Relaxed structures: WTi3Si4

In WTi3Si4, one Ti atom in 12 (site 1 of 3) was replaced by Sc or Mn. All runs used one cell of 32 atoms, in which the atoms and the lattice relaxed.

WTi3Si4 (Pmm2), relaxed in r2SCAN (VASP):
{"group": "Pmm2", "cell": {"a": 3.001, "b": 8.125, "c": 4.843}, "sites": [["Si", "2g", 0, 0.2496, 0.6282], ["Si", "2h", 0.5, 0.2439, 0.125], ["Ti", "1b", 0, 0.5, 0.9767], ["Ti", "1c", 0.5, 0, 0.4764], ["Ti", "1d", 0.5, 0.5, 0.4731], ["W", "1a", 0, 0, 0.9735]]}

WTi3Si4 (Pmm2), relaxed in PBEsol (VASP):
{"group": "Pmm2", "cell": {"a": 2.933, "b": 8.149, "c": 4.85}, "sites": [["Si", "2g", 0, 0.2497, 0.6296], ["Si", "2h", 0.5, 0.2456, 0.1304], ["Ti", "1b", 0, 0.5, 0.9729], ["Ti", "1c", 0.5, 0, 0.4727], ["Ti", "1d", 0.5, 0.5, 0.4709], ["W", "1a", 0, 0, 0.9697]]}

Sc substituting for Ti (site 1 of 3) in WTi3Si4 (Pmm2), 1 in 12, relaxed in r2SCAN (VASP):
{"group": "Amm2", "cell": {"a": 8.143, "b": 12.122, "c": 9.691}, "sites": [["Sc", "2b", 0.5, 0, 0.0081], ["Si", "4c", 0.2457, 0, 0.1912], ["Si", "4c", 0.2514, 0, 0.6919], ["Si", "8f", 0.2398, 0.1296, 0.9337], ["Si", "8f", 0.243, 0.1237, 0.4419], ["Si", "8f", 0.2505, 0.2452, 0.183], ["Ti", "2b", 0.5, 0, 0.5123], ["Ti", "4d", 0, 0.1251, 0.2631], ["Ti", "4d", 0, 0.1261, 0.7582], ["Ti", "4e", 0.5, 0.1229, 0.2675], ["Ti", "4e", 0.5, 0.1293, 0.7595], ["Ti", "4e", 0.5, 0.2495, 0.5089], ["W", "2a", 0, 0, 0.0117], ["W", "2a", 0, 0, 0.516], ["W", "4d", 0, 0.2494, 0.5124]]}

Sc substituting for Ti (site 1 of 3) in WTi3Si4 (Pmm2), 1 in 12, relaxed in PBEsol (VASP):
{"group": "Amm2", "cell": {"a": 8.156, "b": 11.902, "c": 9.667}, "sites": [["Sc", "2b", 0.5, 0, 0.0097], ["Si", "4c", 0.246, 0, 0.1902], ["Si", "4c", 0.2512, 0, 0.6911], ["Si", "8f", 0.2413, 0.1296, 0.9325], ["Si", "8f", 0.2445, 0.1238, 0.4391], ["Si", "8f", 0.2506, 0.246, 0.1833], ["Ti", "2b", 0.5, 0, 0.5134], ["Ti", "4d", 0, 0.1251, 0.2639], ["Ti", "4d", 0, 0.126, 0.7602], ["Ti", "4e", 0.5, 0.1233, 0.2678], ["Ti", "4e", 0.5, 0.1287, 0.7607], ["Ti", "4e", 0.5, 0.2491, 0.5103], ["W", "2a", 0, 0, 0.0132], ["W", "2a", 0, 0, 0.5169], ["W", "4d", 0, 0.2493, 0.5136]]}

Mn substituting for Ti (site 1 of 3) in WTi3Si4 (Pmm2), 1 in 12, relaxed in r2SCAN (VASP):
{"group": "Amm2", "cell": {"a": 7.975, "b": 12.222, "c": 9.552}, "sites": [["Mn", "2b", 0.5, 0, 0.0171], ["Si", "4c", 0.2477, 0, 0.6815], ["Si", "4c", 0.2561, 0, 0.1842], ["Si", "8f", 0.2442, 0.1254, 0.4333], ["Si", "8f", 0.2507, 0.2441, 0.6886], ["Si", "8f", 0.2542, 0.1158, 0.9491], ["Ti", "2b", 0.5, 0, 0.5072], ["Ti", "4d", 0, 0.124, 0.7664], ["Ti", "4d", 0, 0.1264, 0.256], ["Ti", "4e", 0.5, 0.121, 0.7659], ["Ti", "4e", 0.5, 0.1263, 0.2546], ["Ti", "4e", 0.5, 0.2459, 0.5076], ["W", "2a", 0, 0, 0.0158], ["W", "2a", 0, 0, 0.5091], ["W", "4d", 0, 0.2499, 0.5111]]}

Mn substituting for Ti (site 1 of 3) in WTi3Si4 (Pmm2), 1 in 12, relaxed in PBEsol (VASP):
{"group": "Amm2", "cell": {"a": 8.002, "b": 11.961, "c": 9.562}, "sites": [["Mn", "2b", 0.5, 0, 0.0166], ["Si", "4c", 0.2485, 0, 0.6815], ["Si", "4c", 0.2564, 0, 0.1828], ["Si", "8f", 0.2452, 0.1254, 0.4326], ["Si", "8f", 0.2504, 0.2447, 0.6883], ["Si", "8f", 0.254, 0.1174, 0.945], ["Ti", "2b", 0.5, 0, 0.5095], ["Ti", "4d", 0, 0.124, 0.7663], ["Ti", "4d", 0, 0.1261, 0.2584], ["Ti", "4e", 0.5, 0.1217, 0.7663], ["Ti", "4e", 0.5, 0.1262, 0.2581], ["Ti", "4e", 0.5, 0.2462, 0.5102], ["W", "2a", 0, 0, 0.0161], ["W", "2a", 0, 0, 0.5105], ["W", "4d", 0, 0.25, 0.5124]]}
